Relaxed structures: NbSi2

Films of NbSi2 with (0001) faces were cut to different thicknesses. Each has the bulk's composition, and bare surfaces. The in-plane lattice was held at the bulk's, and all atoms relaxed.

The (0001) surface of NbSi2 (P6422), 4.4 Å film, relaxed in PBEsol (VASP):
6
Lattice="4.7689 0 0 -2.3844 4.13 0 0 0 15.1909" pbc="T T F"
Si 1.294 0.583 6.447
Si 1.294 3.546 6.447
Nb -0.993 2.065 6.673
Nb 0.993 2.065 8.518
Si 3.474 0.583 8.744
Si -1.294 3.546 8.744

The (0001) surface of NbSi2 (P6422), 8.8 Å film, relaxed in PBEsol (VASP):
12
Lattice="4.7689 0 0 -2.3844 4.13 0 0 0 19.5728" pbc="T T F"
Si 1.218 0.699 6.486
Nb -1.193 2.065 6.532
Si 1.166 3.431 6.486
Si 3.643 0.682 8.662
Nb 1.193 2.065 8.74
Si -1.258 3.448 8.662
Nb 2.384 0 10.833
Si -0.028 1.317 10.911
Si 2.412 2.814 10.911
Nb -1.193 2.065 13.041
Si 1.214 0.706 13.086
Si 1.169 3.424 13.087

The (0001) surface of NbSi2 (P6422), 13.1 Å film, relaxed in PBEsol (VASP):
18
Lattice="4.7689 0 0 -2.3844 4.13 0 0 0 23.9547" pbc="T T F"
Si 1.221 0.696 6.472
Nb -1.192 2.065 6.548
Si 1.163 3.434 6.472
Si 3.638 0.667 8.666
Nb 1.192 2.065 8.719
Si -1.254 3.463 8.666
Nb 2.384 0 10.869
Si -0.009 1.322 10.888
Si 2.394 2.808 10.888
Si 1.15 0.653 13.066
Nb -1.192 2.065 13.085
Si 1.234 3.477 13.066
Nb 1.192 2.065 15.236
Si 3.626 0.646 15.288
Si -1.242 3.484 15.288
Nb 2.384 0 17.406
Si -0.008 1.405 17.483
Si 2.393 2.724 17.483

The (0001) surface of NbSi2 (P6422), 17.5 Å film, relaxed in PBEsol (VASP):
24
Lattice="4.7689 0 0 -2.3844 4.13 0 0 0 28.3365" pbc="T T F"
Si 1.22 0.692 6.473
Si 1.165 3.438 6.474
Nb -1.192 2.065 6.551
Si 3.637 0.666 8.668
Nb 1.192 2.065 8.719
Si -1.253 3.464 8.668
Nb 2.384 0 10.873
Si -0.011 1.32 10.884
Si 2.395 2.809 10.884
Si 1.142 0.661 13.068
Nb -1.192 2.065 13.076
Si 1.242 3.469 13.068
Si 3.627 0.661 15.269
Nb 1.192 2.065 15.261
Si -1.242 3.469 15.269
Nb 2.385 0 17.464
Si 0.011 1.32 17.453
Si 2.374 2.809 17.453
Nb -1.192 2.065 19.618
Si 1.132 0.666 19.669
Si 1.253 3.464 19.669
Nb 1.192 2.065 21.785
Si 3.549 0.692 21.863
Si -1.165 3.438 21.863
